Relaxed structures: In3PAsSb

In In3PAsSb, every In atom was replaced by Al or Ga. Each began in the structure of In3PAsSb, and the atoms and the lattice relaxed within its symmetry.

In3PAsSb (P3m1), relaxed in r2SCAN:
{"group": "P3m1", "cell": {"a": 4.375, "c": 21.503}, "sites": [["As", "1a", 0, 0, 0.6363], ["As", "1b", "1/3", "2/3", 0.799], ["In", "1a", 0, 0, 0.5138], ["In", "1a", 0, 0, 0.9933], ["In", "1b", "1/3", "2/3", 0.148], ["In", "1b", "1/3", "2/3", 0.676], ["In", "1c", "2/3", "1/3", 0.3315], ["In", "1c", "2/3", "1/3", 0.8388], ["P", "1a", 0, 0, 0.1129], ["P", "1c", "2/3", "1/3", 0.9582], ["Sb", "1b", "1/3", "2/3", 0.2799], ["Sb", "1c", "2/3", "1/3", 0.4621]]}

In3PAsSb (P3m1), relaxed in HISS:
{"group": "P3m1", "cell": {"a": 4.34, "c": 21.266}, "sites": [["As", "1a", 0, 0, 0.6354], ["As", "1b", "1/3", "2/3", 0.7987], ["In", "1a", 0, 0, 0.512], ["In", "1a", 0, 0, 0.994], ["In", "1b", "1/3", "2/3", 0.1499], ["In", "1b", "1/3", "2/3", 0.6751], ["In", "1c", "2/3", "1/3", 0.3313], ["In", "1c", "2/3", "1/3", 0.8386], ["P", "1a", 0, 0, 0.1136], ["P", "1c", "2/3", "1/3", 0.9583], ["Sb", "1b", "1/3", "2/3", 0.281], ["Sb", "1c", "2/3", "1/3", 0.4622]]}

Al3PAsSb (P3m1), relaxed in r2SCAN:
{"group": "P3m1", "cell": {"a": 4.082, "c": 20.064}, "sites": [["Al", "1a", 0, 0, 0.5152], ["Al", "1a", 0, 0, 0.9929], ["Al", "1b", "1/3", "2/3", 0.1464], ["Al", "1b", "1/3", "2/3", 0.677], ["Al", "1c", "2/3", "1/3", 0.331], ["Al", "1c", "2/3", "1/3", 0.8392], ["As", "1a", 0, 0, 0.6377], ["As", "1b", "1/3", "2/3", 0.7996], ["P", "1a", 0, 0, 0.1114], ["P", "1c", "2/3", "1/3", 0.9576], ["Sb", "1b", "1/3", "2/3", 0.2789], ["Sb", "1c", "2/3", "1/3", 0.463]]}

Al3PAsSb (P3m1), relaxed in PBEsol:
{"group": "P3m1", "cell": {"a": 4.073, "c": 20.024}, "sites": [["Al", "1a", 0, 0, 0.5153], ["Al", "1a", 0, 0, 0.9929], ["Al", "1b", "1/3", "2/3", 0.146], ["Al", "1b", "1/3", "2/3", 0.6771], ["Al", "1c", "2/3", "1/3", 0.3309], ["Al", "1c", "2/3", "1/3", 0.8396], ["As", "1a", 0, 0, 0.6379], ["As", "1b", "1/3", "2/3", 0.7999], ["P", "1a", 0, 0, 0.1114], ["P", "1c", "2/3", "1/3", 0.9581], ["Sb", "1b", "1/3", "2/3", 0.2784], ["Sb", "1c", "2/3", "1/3", 0.4627]]}

Al3PAsSb (P3m1), relaxed in HISS:
{"group": "P3m1", "cell": {"a": 4.064, "c": 19.995}, "sites": [["Al", "1a", 0, 0, 0.515], ["Al", "1a", 0, 0, 0.9931], ["Al", "1b", "1/3", "2/3", 0.1466], ["Al", "1b", "1/3", "2/3", 0.6769], ["Al", "1c", "2/3", "1/3", 0.331], ["Al", "1c", "2/3", "1/3", 0.8393], ["As", "1a", 0, 0, 0.6375], ["As", "1b", "1/3", "2/3", 0.7996], ["P", "1a", 0, 0, 0.1115], ["P", "1c", "2/3", "1/3", 0.9577], ["Sb", "1b", "1/3", "2/3", 0.279], ["Sb", "1c", "2/3", "1/3", 0.4629]]}

Ga3PAsSb (P3m1), relaxed in r2SCAN:
{"group": "P3m1", "cell": {"a": 4.07, "c": 19.951}, "sites": [["As", "1a", 0, 0, 0.6364], ["As", "1b", "1/3", "2/3", 0.7993], ["Ga", "1a", 0, 0, 0.5141], ["Ga", "1a", 0, 0, 0.9935], ["Ga", "1b", "1/3", "2/3", 0.1471], ["Ga", "1b", "1/3", "2/3", 0.6763], ["Ga", "1c", "2/3", "1/3", 0.3312], ["Ga", "1c", "2/3", "1/3", 0.8392], ["P", "1a", 0, 0, 0.1122], ["P", "1c", "2/3", "1/3", 0.9578], ["Sb", "1b", "1/3", "2/3", 0.2802], ["Sb", "1c", "2/3", "1/3", 0.4628]]}

Ga3PAsSb (P3m1), relaxed in PBEsol:
{"group": "P3m1", "cell": {"a": 4.06, "c": 19.909}, "sites": [["As", "1a", 0, 0, 0.6369], ["As", "1b", "1/3", "2/3", 0.7998], ["Ga", "1a", 0, 0, 0.5147], ["Ga", "1a", 0, 0, 0.9928], ["Ga", "1b", "1/3", "2/3", 0.1462], ["Ga", "1b", "1/3", "2/3", 0.6768], ["Ga", "1c", "2/3", "1/3", 0.3311], ["Ga", "1c", "2/3", "1/3", 0.8397], ["P", "1a", 0, 0, 0.1119], ["P", "1c", "2/3", "1/3", 0.9582], ["Sb", "1b", "1/3", "2/3", 0.2794], ["Sb", "1c", "2/3", "1/3", 0.4625]]}

Ga3PAsSb (P3m1), relaxed in HISS:
{"group": "P3m1", "cell": {"a": 4.045, "c": 19.867}, "sites": [["As", "1a", 0, 0, 0.6359], ["As", "1b", "1/3", "2/3", 0.7989], ["Ga", "1a", 0, 0, 0.5134], ["Ga", "1a", 0, 0, 0.9935], ["Ga", "1b", "1/3", "2/3", 0.1485], ["Ga", "1b", "1/3", "2/3", 0.6758], ["Ga", "1c", "2/3", "1/3", 0.3315], ["Ga", "1c", "2/3", "1/3", 0.8389], ["P", "1a", 0, 0, 0.1123], ["P", "1c", "2/3", "1/3", 0.9576], ["Sb", "1b", "1/3", "2/3", 0.2809], ["Sb", "1c", "2/3", "1/3", 0.4629]]}

Ga3PAsSb (P3m1), held on the lattice of In3PAsSb, relaxed in r2SCAN:
{"group": "P3m1", "cell": {"a": 4.375, "c": 21.505}, "sites": [["As", "1a", 0, 0, 0.6361], ["As", "1b", "1/3", "2/3", 0.7989], ["Ga", "1a", 0, 0, 0.5146], ["Ga", "1a", 0, 0, 0.9929], ["Ga", "1b", "1/3", "2/3", 0.1465], ["Ga", "1b", "1/3", "2/3", 0.677], ["Ga", "1c", "2/3", "1/3", 0.3309], ["Ga", "1c", "2/3", "1/3", 0.8396], ["P", "1a", 0, 0, 0.11], ["P", "1c", "2/3", "1/3", 0.9559], ["Sb", "1b", "1/3", "2/3", 0.2826], ["Sb", "1c", "2/3", "1/3", 0.465]]}

Ga3PAsSb (P3m1), held on the lattice of In3PAsSb, relaxed in PBEsol:
{"group": "P3m1", "cell": {"a": 4.355, "c": 21.39}, "sites": [["As", "1a", 0, 0, 0.636], ["As", "1b", "1/3", "2/3", 0.7991], ["Ga", "1a", 0, 0, 0.5143], ["Ga", "1a", 0, 0, 0.993], ["Ga", "1b", "1/3", "2/3", 0.1465], ["Ga", "1b", "1/3", "2/3", 0.6769], ["Ga", "1c", "2/3", "1/3", 0.3309], ["Ga", "1c", "2/3", "1/3", 0.8398], ["P", "1a", 0, 0, 0.1103], ["P", "1c", "2/3", "1/3", 0.9563], ["Sb", "1b", "1/3", "2/3", 0.2823], ["Sb", "1c", "2/3", "1/3", 0.4645]]}

Ga3PAsSb (P3m1), held on the lattice of In3PAsSb, relaxed in HISS:
{"group": "P3m1", "cell": {"a": 4.341, "c": 21.263}, "sites": [["As", "1a", 0, 0, 0.6355], ["As", "1b", "1/3", "2/3", 0.7988], ["Ga", "1a", 0, 0, 0.5135], ["Ga", "1a", 0, 0, 0.9937], ["Ga", "1b", "1/3", "2/3", 0.1475], ["Ga", "1b", "1/3", "2/3", 0.6765], ["Ga", "1c", "2/3", "1/3", 0.3307], ["Ga", "1c", "2/3", "1/3", 0.8395], ["P", "1a", 0, 0, 0.1109], ["P", "1c", "2/3", "1/3", 0.9563], ["Sb", "1b", "1/3", "2/3", 0.2826], ["Sb", "1c", "2/3", "1/3", 0.4644]]}
